Relaxed structures: Sn2Ge3Te5

Films of Sn2Ge3Te5 with (010) faces were cut to different thicknesses. Each has the bulk's composition, and bare surfaces. Indices refer to the conventional cell of the ordered crystal (Cm). On the cubic axes of the simpler crystal in which Ge and Sn aren't told apart, (010) is of the type {110}. The in-plane lattice was held at the bulk's, and all atoms relaxed.

Sn2Ge3Te5 (Cm), relaxed in PBEsol:
{"group": "Cm", "cell": {"a": 7.497, "b": 4.269, "c": 17.701, "beta": 97.59}, "sites": [["Ge", "2a", 0.0038, 0, 0.005], ["Ge", "2a", 0.1972, 0, 0.5997], ["Ge", "2a", 0.4006, 0, 0.1941], ["Sn", "2a", 0.0943, 0.5, 0.8022], ["Sn", "2a", 0.2926, 0.5, 0.397], ["Te", "2a", 0.0694, 0, 0.2852], ["Te", "2a", 0.1731, 0.5, 0.0961], ["Te", "2a", 0.2771, 0, 0.9072], ["Te", "2a", 0.3703, 0.5, 0.6902], ["Te", "2a", 0.4745, 0, 0.5023]]}

The (010) surface of Sn2Ge3Te5 (Cm), 4.3 Å film, relaxed in PBEsol:
20
Lattice="17.7162 0.0173 0 -0.9832 7.4225 0 0 0 15.1345" pbc="T T F"
Te 1.543 1.384 6.378
Te 11.906 2.915 6.423
Te 4.537 4.413 6.42
Te 15.286 5.797 6.414
Te 7.917 7.296 6.414
Sn 14.107 0.629 6.77
Sn 6.733 2.132 6.771
Ge -0.421 3.575 6.976
Ge 9.925 5.087 6.974
Ge 2.554 6.581 6.976
Ge 10.416 1.376 8.161
Ge 3.046 2.87 8.158
Ge -0.912 7.286 8.158
Sn 13.616 4.341 8.364
Sn 6.241 5.844 8.363
Te 5.029 0.702 8.714
Te 15.778 2.085 8.721
Te 8.409 3.585 8.72
Te 11.415 6.626 8.711
Te 1.051 5.095 8.757

The (010) surface of Sn2Ge3Te5 (Cm), 6.4 Å film, relaxed in PBEsol:
30
Lattice="17.7162 0.0173 0 -0.9832 7.4225 0 0 0 17.2689" pbc="T T F"
Sn 13.918 0.77 6.507
Sn 6.575 2.272 6.487
Te 11.983 2.749 6.547
Te 4.633 4.242 6.539
Te 15.408 5.703 6.561
Te 8.067 7.208 6.578
Te 1.636 1.264 6.65
Ge 2.426 6.838 6.735
Ge 17.118 3.812 6.809
Ge 9.744 5.28 6.784
Te 5.173 0.642 8.634
Ge 10.494 1.339 8.634
Te 15.764 1.994 8.634
Ge 3.164 2.849 8.634
Te 8.421 3.491 8.634
Sn 13.6 4.264 8.634
Te 1.185 5.08 8.634
Sn 6.255 5.757 8.634
Te 11.51 6.546 8.634
Ge -0.885 7.228 8.634
Ge 17.118 3.812 10.46
Ge 9.744 5.28 10.485
Ge 2.426 6.838 10.534
Te 1.636 1.264 10.619
Te 11.983 2.749 10.722
Te 4.633 4.242 10.73
Te 15.408 5.703 10.708
Te 8.067 7.208 10.691
Sn 13.918 0.77 10.761
Sn 6.575 2.272 10.782

The (010) surface of Sn2Ge3Te5 (Cm), 8.5 Å film, relaxed in PBEsol:
40
Lattice="17.7162 0.0173 0 -0.9832 7.4225 0 0 0 19.4034" pbc="T T F"
Te 11.925 2.801 6.363
Te 4.556 4.282 6.365
Te 15.403 5.789 6.387
Te 8.029 7.263 6.382
Te 1.612 1.315 6.463
Sn 14.001 0.687 6.714
Sn 6.65 2.185 6.712
Ge -0.488 3.714 6.904
Ge 9.852 5.189 6.887
Ge 2.466 6.66 6.912
Ge 10.395 1.416 8.216
Ge 3.04 2.921 8.249
Sn 13.578 4.371 8.285
Sn 6.216 5.844 8.286
Ge -0.955 7.344 8.253
Te 5.078 0.61 8.693
Te 15.807 2.073 8.656
Te 8.461 3.554 8.665
Te 1.104 5.052 8.736
Te 11.445 6.548 8.707
Te 1.596 1.341 10.667
Te 11.936 2.837 10.696
Te 4.587 4.321 10.711
Te 15.315 5.785 10.748
Te 7.969 7.266 10.738
Sn 14.069 0.66 11.119
Sn 6.708 2.133 11.118
Ge -0.463 3.632 11.15
Ge 9.903 5.127 11.187
Ge 2.548 6.632 11.155
Ge 0.003 0.003 12.499
Ge 10.344 1.477 12.516
Ge 2.958 2.949 12.492
Sn 13.51 4.398 12.69
Sn 6.159 5.896 12.691
Te 1.121 5.026 12.94
Te 5.048 0.571 13.038
Te 15.894 2.078 13.016
Te 8.521 3.552 13.022
Te 11.434 6.513 13.04
